Relaxed structures: HfZrTi2O8

In HfZrTi2O8, every Ti atom was replaced by Si or Ge. Each began in the structure of HfZrTi2O8, and the atoms and the lattice relaxed within its symmetry.

HfZrTi2O8 (Cm), relaxed in r2SCAN+D3(BJ)-ATM:
{"group": "Cm", "cell": {"a": 12.686, "b": 3.862, "c": 6.769, "beta": 107.12}, "sites": [["Hf", "2a", 0.1052, 0, 0.7183], ["O", "2a", 0.063, 0, 0.3815], ["O", "2a", 0.1289, 0, 0.0259], ["O", "2a", 0.1506, 0.5, 0.7217], ["O", "2a", 0.2321, 0.5, 0.3511], ["O", "2a", 0.2674, 0, 0.6503], ["O", "2a", 0.3482, 0, 0.2784], ["O", "2a", 0.3713, 0.5, 0.9724], ["O", "2a", 0.4384, 0.5, 0.6219], ["Ti", "2a", 0.1919, 0, 0.2929], ["Ti", "2a", 0.3077, 0.5, 0.7051], ["Zr", "2a", 0.3953, 0.5, 0.2805]]}

HfZrSi2O8 (Cm), relaxed in r2SCAN:
{"group": "Cm", "cell": {"a": 12.121, "b": 3.737, "c": 6.444, "beta": 107.25}, "sites": [["Hf", "2a", 0.1036, 0, 0.7426], ["O", "2a", 0.0698, 0, 0.381], ["O", "2a", 0.1376, 0, 0.0556], ["O", "2a", 0.1601, 0.5, 0.7145], ["O", "2a", 0.2294, 0.5, 0.3752], ["O", "2a", 0.2706, 0, 0.626], ["O", "2a", 0.3389, 0, 0.286], ["O", "2a", 0.3616, 0.5, 0.9429], ["O", "2a", 0.4318, 0.5, 0.6223], ["Si", "2a", 0.1988, 0, 0.3234], ["Si", "2a", 0.3009, 0.5, 0.6748], ["Zr", "2a", 0.3969, 0.5, 0.2557]]}

HfZrGe2O8 (Cm), relaxed in r2SCAN:
{"group": "Cm", "cell": {"a": 12.474, "b": 3.838, "c": 6.633, "beta": 107.3}, "sites": [["Ge", "2a", 0.1963, 0, 0.314], ["Ge", "2a", 0.3034, 0.5, 0.6838], ["Hf", "2a", 0.1041, 0, 0.735], ["O", "2a", 0.0651, 0, 0.3812], ["O", "2a", 0.1342, 0, 0.0379], ["O", "2a", 0.1555, 0.5, 0.7145], ["O", "2a", 0.2321, 0.5, 0.3681], ["O", "2a", 0.2676, 0, 0.6334], ["O", "2a", 0.3435, 0, 0.2861], ["O", "2a", 0.3652, 0.5, 0.9605], ["O", "2a", 0.4365, 0.5, 0.622], ["Zr", "2a", 0.3965, 0.5, 0.2634]]}

HfZrGe2O8 (Cm), relaxed in PBEsol:
{"group": "Cm", "cell": {"a": 12.487, "b": 3.844, "c": 6.631, "beta": 107.26}, "sites": [["Ge", "2a", 0.196, 0, 0.3131], ["Ge", "2a", 0.3038, 0.5, 0.6849], ["Hf", "2a", 0.1043, 0, 0.7337], ["O", "2a", 0.0644, 0, 0.3812], ["O", "2a", 0.1338, 0, 0.036], ["O", "2a", 0.1554, 0.5, 0.7144], ["O", "2a", 0.2329, 0.5, 0.3673], ["O", "2a", 0.2669, 0, 0.6341], ["O", "2a", 0.3438, 0, 0.2861], ["O", "2a", 0.3656, 0.5, 0.9628], ["O", "2a", 0.437, 0.5, 0.6216], ["Zr", "2a", 0.3962, 0.5, 0.2649]]}

HfZrGe2O8 (Cm), relaxed in r2SCAN+D3(BJ)-ATM:
{"group": "Cm", "cell": {"a": 12.457, "b": 3.83, "c": 6.626, "beta": 107.32}, "sites": [["Ge", "2a", 0.1962, 0, 0.314], ["Ge", "2a", 0.3034, 0.5, 0.6838], ["Hf", "2a", 0.104, 0, 0.7352], ["O", "2a", 0.0652, 0, 0.3815], ["O", "2a", 0.1338, 0, 0.038], ["O", "2a", 0.1556, 0.5, 0.7148], ["O", "2a", 0.2319, 0.5, 0.368], ["O", "2a", 0.2679, 0, 0.6336], ["O", "2a", 0.3434, 0, 0.2858], ["O", "2a", 0.3656, 0.5, 0.9604], ["O", "2a", 0.4364, 0.5, 0.6217], ["Zr", "2a", 0.3965, 0.5, 0.2632]]}

HfZrGe2O8 (Cm), held on the lattice of HfZrTi2O8, relaxed in r2SCAN:
{"group": "Cm", "cell": {"a": 12.704, "b": 3.87, "c": 6.778, "beta": 107.04}, "sites": [["Ge", "2a", 0.1951, 0, 0.3109], ["Ge", "2a", 0.3045, 0.5, 0.6867], ["Hf", "2a", 0.1045, 0, 0.7352], ["O", "2a", 0.0646, 0, 0.3787], ["O", "2a", 0.1366, 0, 0.0361], ["O", "2a", 0.1561, 0.5, 0.7139], ["O", "2a", 0.234, 0.5, 0.3694], ["O", "2a", 0.2658, 0, 0.6328], ["O", "2a", 0.3427, 0, 0.2864], ["O", "2a", 0.3629, 0.5, 0.9623], ["O", "2a", 0.4371, 0.5, 0.6245], ["Zr", "2a", 0.396, 0.5, 0.263]]}

HfZrGe2O8 (Cm), held on the lattice of HfZrTi2O8, relaxed in PBEsol:
{"group": "Cm", "cell": {"a": 12.674, "b": 3.864, "c": 6.751, "beta": 107.03}, "sites": [["Ge", "2a", 0.1949, 0, 0.3103], ["Ge", "2a", 0.3048, 0.5, 0.6875], ["Hf", "2a", 0.1045, 0, 0.7338], ["O", "2a", 0.0639, 0, 0.3796], ["O", "2a", 0.1356, 0, 0.0344], ["O", "2a", 0.156, 0.5, 0.714], ["O", "2a", 0.2345, 0.5, 0.3683], ["O", "2a", 0.2654, 0, 0.6336], ["O", "2a", 0.343, 0, 0.2863], ["O", "2a", 0.3639, 0.5, 0.9645], ["O", "2a", 0.4375, 0.5, 0.6231], ["Zr", "2a", 0.396, 0.5, 0.2647]]}
